Relaxed structures: MnGa4

A uniaxial stress strained MnGa4 along [110]. Positive strain is tensile. The atoms and the rest of the lattice relaxed, so that the only stress is the imposed one.

MnGa4 (Im-3m), spin-polarized, relaxed in MS2 (GPAW):
{"group": "Im-3m", "cell": {"a": 5.543}, "sites": [["Ga", "8c", 0.25, 0.25, 0.25], ["Mn", "2a", 0, 0, 0]]}

MnGa4 (Im-3m), -1% uniaxial strain along [110], spin-polarized, relaxed in PBE (GPAW):
{"group": "Fmmm", "cell": {"a": 5.632, "b": 7.863, "c": 7.956}, "sites": [["Ga", "8d", 0.25, 0, 0.25], ["Ga", "8e", 0.25, 0.25, 0], ["Mn", "4a", 0, 0, 0]]}

MnGa4 (Im-3m), -2% uniaxial strain along [110], spin-polarized, relaxed in PBE (GPAW):
{"group": "Fmmm", "cell": {"a": 5.649, "b": 7.783, "c": 7.97}, "sites": [["Ga", "8d", 0.25, 0, 0.25], ["Ga", "8e", 0.25, 0.25, 0], ["Mn", "4a", 0, 0, 0]]}

MnGa4 (Im-3m), -3% uniaxial strain along [110], spin-polarized, relaxed in PBE (GPAW):
{"group": "Fmmm", "cell": {"a": 5.669, "b": 7.704, "c": 7.984}, "sites": [["Ga", "8d", 0.25, 0, 0.25], ["Ga", "8e", 0.25, 0.25, 0], ["Mn", "4a", 0, 0, 0]]}

MnGa4 (Im-3m), -3% uniaxial strain along [110], spin-polarized, relaxed in MS2 (GPAW):
{"group": "Fmmm", "cell": {"a": 5.594, "b": 7.605, "c": 7.879}, "sites": [["Ga", "8d", 0.25, 0, 0.25], ["Ga", "8e", 0.25, 0.25, 0], ["Mn", "4a", 0, 0, 0]]}

MnGa4 (Im-3m), -3% uniaxial strain along [110], other dimensions held, spin-polarized, relaxed in PBE (GPAW):
{"group": "Fmmm", "cell": {"a": 5.616, "b": 7.704, "c": 7.942}, "sites": [["Ga", "8d", 0.25, 0, 0.25], ["Ga", "8e", 0.25, 0.25, 0], ["Mn", "4a", 0, 0, 0]]}
